IrNi3Si2 (P-6m2)

This crystal was built from CoNi3Si2 (P-6m2; itself made from Ni2Si by substitution) by replacing Co by Ir.

Structure relaxed by r2SCAN in the program VASP. Also run on that structure: the hybrid HSE06 (VASP) and RPA@r2SCAN (VASP). Relaxed separately: PBEsol (VASP).

Computing times, on virtual CPUs of a shared Intel Xeon server
Method | k-points | One run
r2SCAN (VASP) | 11×11×7 | not given
r2SCAN (GPAW) | 11×11×7 | 2.1 min on 8 CPUs
PBEsol (VASP) | 11×11×7 | not given
TM (VASP) | 11×11×7 | not given
rSCAN (VASP) | 11×11×7 | not given
HSE06 (VASP) | 10×10×6 | not given
RPA@r2SCAN (VASP) | n/a | not given
One run is the wall time to compute the 6-atom cell from scratch, at fixed geometry with those k-points, plus any analysis of its bands, orbitals and charges, which differs between methods. HSE06 (VASP) takes its exact exchange from every second k-point along each axis. The RPA's time for a cell covers about twenty starts of its program, on the primitive cell and several k-meshes, which count as one run.

A machine-learned potential finds that this structure, once disturbed, distorts and gains at least 93 meV per atom. The properties listed below are for a state with no moment on Ni. The RPA's numerical error is about 5 meV per atom in a crystal with a clear gap and 15 in one without, or at times three times that, so it doesn't resolve smaller differences. Its formation energies count from magnetic elements whose own energies can be 0.1 to 0.2 eV per atom off. HSE06 tends to make a metal's bands too wide and its moments too large, so a GGA is often nearer to measurement. The density of states is a broadened average over interpolated bands, and can be 20% or more from the value at the Fermi level itself.

Method | Formation energy (eV/atom) | Volume per atom (Å³) | Density of states at E_F (states/eV per atom)
r2SCAN | −0.434 | 11.73 | 0.55
HSE06 | n/a | n/a | 0.38
PBEsol | −0.506 | 11.64 | 0.57
RPA@r2SCAN | −0.363 | n/a | n/a

It has no band gap in r2SCAN, and the states at the Fermi level are mainly Ni d. It has none in HSE06 either.

At 0 K, the machine-learned potential PET-OMat-S finds it unstable against strain.

data_IrNi3Si2
_symmetry_space_group_name_H-M 'P-6m2'
_symmetry_Int_Tables_number 187
_cell_length_a 3.988
_cell_length_b 3.988
_cell_length_c 5.108
_cell_angle_alpha 90
_cell_angle_beta 90
_cell_angle_gamma 120
loop_
_atom_site_label
_atom_site_fract_x
_atom_site_fract_y
_atom_site_fract_z
Si1 0.6667 0.3333 0
Si2 0.3333 0.6667 0.5
Ir1 0.6667 0.3333 0.5
Ni1 0.3333 0.6667 0
Ni2 0 0 0.2354